Relaxed structures: Ga4AlAs5

Films of Ga4AlAs5 with (100) faces were cut to different thicknesses. Each has the bulk's composition, and bare surfaces. Indices refer to the conventional cell of the ordered crystal (I-4). On the cubic axes of the simpler crystal in which Al and Ga aren't told apart, (100) is of the type {310}. The in-plane lattice was held at the bulk's, and all atoms relaxed.

The (100) surface of Ga4AlAs5 (I-4), 4.5 Å film, relaxed in PBEsol (GPAW):
10
Lattice="8.9954 0 0 0 5.6888 0 0 0 16.5965" pbc="T T F"
As 4.107 1.729 6.353
As 5.661 3.984 6.818
Ga 7.278 0.185 7.154
Ga 2.52 2.479 8.028
Al 4.498 0.1 8.298
As 0 1.636 8.298
Ga 6.476 2.479 8.568
Ga 1.717 0.185 9.443
As 3.334 3.984 9.779
As 4.889 1.729 10.243

The (100) surface of Ga4AlAs5 (I-4), 9.0 Å film, relaxed in PBEsol (GPAW):
20
Lattice="8.9954 0 0 0 5.6888 0 0 0 21.0942" pbc="T T F"
As 4.179 2.114 6.624
Ga 8.59 4.51 7.091
As 5.837 3.952 7.206
Ga 2.147 2.683 7.881
As 8.977 1.455 8.091
Al 4.567 0.194 8.252
Ga 7.126 2.896 9.1
As 2.67 4.636 9.266
Ga 0.759 0.27 10.147
As 5.455 1.467 10.19
Ga 3.738 3.115 10.948
As 8.038 4.312 10.904
As 1.828 1.792 11.828
Ga 6.367 0.052 11.995
Al 8.927 3.039 12.842
As 4.516 4.299 13.004
Ga 2.35 5.527 13.213
As 7.656 1.107 13.888
Ga 4.903 1.666 14.003
As 0.318 4.958 14.471

The (100) surface of Ga4AlAs5 (I-4), 13.5 Å film, relaxed in PBEsol (GPAW):
30
Lattice="8.9954 0 0 0 5.6888 0 0 0 25.5919" pbc="T T F"
Ga 6.774 0.485 6.23
As 4.2 1.933 6.643
As 5.861 3.76 7.257
Ga 2.12 2.466 7.882
As 8.94 1.316 8.057
Al 4.543 5.674 8.337
Ga 7.216 2.792 9.145
As 2.648 4.396 9.259
Ga 0.758 0.084 10.046
As 5.474 1.342 10.166
Ga 3.639 2.823 10.958
As 8.065 4.249 10.973
As 1.771 1.441 11.843
Ga 6.32 5.651 11.992
Al 0 2.868 12.796
As 4.498 4.214 12.796
Ga 2.676 5.651 13.599
As 7.224 1.441 13.749
Ga 5.357 2.823 14.634
As 0.931 4.249 14.619
As 3.521 1.342 15.426
Ga 8.237 0.084 15.546
As 6.348 4.396 16.333
Ga 1.78 2.792 16.447
Al 4.452 5.674 17.255
As 0.055 1.316 17.535
Ga 6.875 2.466 17.71
As 3.135 3.76 18.335
As 4.795 1.933 18.949
Ga 2.222 0.485 19.362

The (100) surface of Ga4AlAs5 (I-4), 18.0 Å film, relaxed in PBEsol (GPAW):
40
Lattice="8.9954 0 0 0 5.6888 0 0 0 30.0896" pbc="T T F"
Ga 6.783 0.49 6.246
As 4.195 1.941 6.629
As 5.855 3.771 7.247
Ga 2.122 2.466 7.878
As 8.952 1.306 8.077
Al 4.535 5.688 8.327
Ga 7.22 2.797 9.126
As 2.647 4.397 9.253
Ga 0.77 0.077 10.074
As 5.469 1.363 10.15
Ga 3.641 2.847 10.967
As 8.053 4.243 10.963
As 1.804 1.436 11.865
Ga 6.299 5.65 11.959
Al 0.01 2.847 12.767
As 4.483 4.242 12.813
As 7.227 1.418 13.707
Ga 2.68 5.687 13.685
Ga 5.398 2.818 14.591
As 0.891 4.249 14.587
As 3.606 1.404 15.502
Ga 8.095 5.663 15.498
Ga 1.817 2.843 16.404
As 6.267 4.262 16.383
Al 4.488 0.003 17.323
As 0.015 1.397 17.276
Ga 7.195 2.806 18.131
As 2.694 4.28 18.224
Ga 0.856 0.003 19.122
As 5.44 1.398 19.126
As 8.024 4.208 19.94
Ga 3.728 2.921 20.016
As 1.851 1.553 20.837
Ga 6.274 5.642 20.963
Al 8.958 2.843 21.762
As 4.541 4.151 22.013
Ga 2.376 5.31 22.212
As 7.638 0.926 22.843
As 0.302 4.786 23.461
Ga 6.71 3.334 23.844
